MgNi2Ti2O8 (Cmce)

The starting structure is that of Mg3V2O8 (Cmce), with the Mg on one of its sites replaced by Ni, and V replaced by Ti.

VASP relaxed the atoms and the lattice in PBE+U, with PBE PAW potentials (O, Mg, Ti_pv, Ni_pv), a 520 eV cutoff, Gaussian smearing of 0.05 eV, U = 6.2 eV on Ni d and 4×4×3 k-points along the computed cell's own vectors. r2SCAN was run once at that geometry, with no U, from the same starting spins. The spins are collinear and spin–orbit coupling is left out, so no moment has an orbital part. An atom's moment is the part within a sphere round it, so the atoms' moments needn't add up to the cell's. In a test, such moments on V to Ni lay typically 0.2 to 0.4 μB from measured ordered moments. In a test, a search of spin orders like the one below ended with antiparallel spins for three in four known antiferromagnets, and with parallel ones for seven in eight ferromagnets.

Computing times, on virtual CPUs of a shared Intel Xeon server
Method | k-points | Work | Runs | Total CPU time
PBE+U (VASP) | 4×4×3 | 1 cell of 26 atoms, relaxed | 15 | 11 h
r2SCAN (VASP) | 4×4×3 | 1 cell of 26 atoms, fixed geometry | 1 | 57 min
A total includes any relaxation, mostly from another method's geometry, and further runs for band edges, spin states, other properties or references, whose cells and meshes can differ.

A machine-learned potential finds that the relaxed structure, once disturbed, distorts and gains about 5 meV per atom or more. In a metal, r2SCAN tends to overstate moments. The PBE+U formation energy is against the pure elements, each relaxed by the same method but with no U on Ni. It includes the fitted corrections of Wang et al. (2021) that the Materials Project uses: −0.687 eV for each O and −2.541 eV for each Ni. In a test on known compounds, such values lay typically 0.05 eV per atom from measured enthalpies, and over 0.18 in one case of ten. It doesn't show whether the crystal is stable against other compounds.

The crystal is orthorhombic (Cmce). Its 26-atom cell in POSCAR format:
MgNi2Ti2O8
1.0
3.0112 -5.797 0
3.0112 5.797 0
0 0 8.3611
O Mg Ti Ni
16 2 4 4
Direct
0.3615 0.1233 0.9846
0.1233 0.3615 0.0154
0.1385 0.3767 0.4846
0.3767 0.1385 0.5154
0.6385 0.8767 0.0154
0.8767 0.6385 0.9846
0.8615 0.6233 0.5154
0.6233 0.8615 0.4846
0.5001 0.4999 0.2456
0.4999 0.5001 0.7544
0.7619 0.2381 0.2642
0.2381 0.7619 0.7358
0.7381 0.2619 0.7642
0.2619 0.7381 0.2358
0.0001 0.9999 0.2544
0.9999 0.0001 0.7456
0 0 0.5
0.5 0.5 0
0.6291 0.3709 0.3894
0.3709 0.6291 0.6106
0.8709 0.1291 0.8894
0.1291 0.8709 0.1106
0.6255 0.8745 0.25
0.8745 0.6255 0.75
0.1255 0.3745 0.25
0.3745 0.1255 0.75

Spin moments in μB, in the same order of atoms:
PBE+U: −0.14 −0.14 −0.14 −0.14 −0.14 −0.14 −0.14 −0.14 −0.07 −0.07 −0.15 −0.15 −0.15 −0.15 −0.07 −0.07 0.00 0.00 0.09 0.09 0.09 0.09 1.49 1.49 1.49 1.49
r2SCAN: −0.06 −0.06 −0.06 −0.06 −0.06 −0.06 −0.06 −0.06 0.03 0.03 0.00 0.00 0.00 0.00 0.03 0.03 0.00 0.00 0.07 0.07 0.07 0.07 1.03 1.03 1.03 1.03

Net spin moment of the 26-atom cell: PBE+U gives 4.00 μB, r2SCAN gives 4.00 μB
Formation energy: PBE+U gives −2.380 eV/atom
Volume: PBE+U gives 11.23 Å³ per atom

In PBE+U the state given has parallel spins, and no gap or one of under 0.1 eV. Its spins started with sizes of 0.6 μB on Ti and 1 μB on Ni. The crystal was first relaxed from a start with parallel spins, and two other patterns of signs were then tried at that geometry. The first state is the one given. The nearest other had antiparallel spins that cancel, and lay 20 meV per atom of Ni above it. An order that wasn't tried may lie lower. The relaxation kept the symmetry of the atoms and their starting spins. Any distortions of under 0.02 Å were then averaged out.